Cubic Tb6PdNi12Cd4 from first principles

The starting structure is that of Ce6Pd13Cd4 (Im-3m), with Ce replaced by Tb, and the Pd on one of its sites replaced by Ni.

Method
VASP relaxed the atoms and the lattice in PBE, with PBE PAW potentials (Ni_pv, Pd, Cd, Tb_3), a 520 eV cutoff, Gaussian smearing of 0.1 eV and 4×4×4 k-points along the computed cell's own vectors. The spins are collinear and spin–orbit coupling is left out, so no moment has an orbital part. An atom's moment is the part within a sphere round it, so the atoms' moments needn't add up to the cell's.

Computing times, on virtual CPUs of a shared server
Method | k-points | Work | Runs | Total CPU time
PBE (VASP) | 4×4×4 | 1 cell of 23 atoms, relaxed | 4 | 5.3 h
A total includes any relaxation, mostly from another method's geometry, and further runs for band edges, spin states, other properties or references, whose cells and meshes can differ.

The 4f electrons of Tb are frozen in the core, as in Tb³⁺, so no computed moment includes theirs. By Hund's rules the free ion has 9 μB, from spin and orbit together, and a crystal's field can lower that. The PBE formation energy is against the pure elements, each relaxed by the same method, and has no fitted corrections. In a test on known compounds, such values lay typically 0.05 eV per atom from measured enthalpies, and over 0.18 in one case of ten. It doesn't show whether the crystal is stable against other compounds.

Results
Property | Method and value
Net spin moment of the 23-atom cell, without the 4f electrons of Tb | PBE gives 0.00 μB
Formation energy | PBE gives −0.372 eV/atom
Volume | PBE gives 17.12 Å³ per atom

In PBE the state given has no atom with a moment of 0.1 μB or more, and no gap or one of under 0.1 eV. Its spins started with sizes of 1.5 μB on Ni. The crystal was first relaxed from a start with parallel spins, and two other patterns of signs were then tried at that geometry. Both ended with much the same moments as the first. An order that wasn't tried may lie lower. The relaxation kept the symmetry of the atoms and their starting spins. Any distortions of under 0.02 Å were then averaged out.

Structure
The crystal is cubic, Im-3m (No. 229), with a = 9.235 Å. These and the sites are of the conventional cell, and the computed one has 23 atoms.

Element | Site | Position | Spin moment in PBE, without the 4f electrons of Tb (μB)
Ni | 24h | 0, 0.3442, 0.3442 | 0.00
Pd | 2a | 0, 0, 0 | 0.00
Cd | 8c | 1/4, 1/4, 1/4 | 0.00
Tb | 12e | 0, 0, 0.3054 | 0.00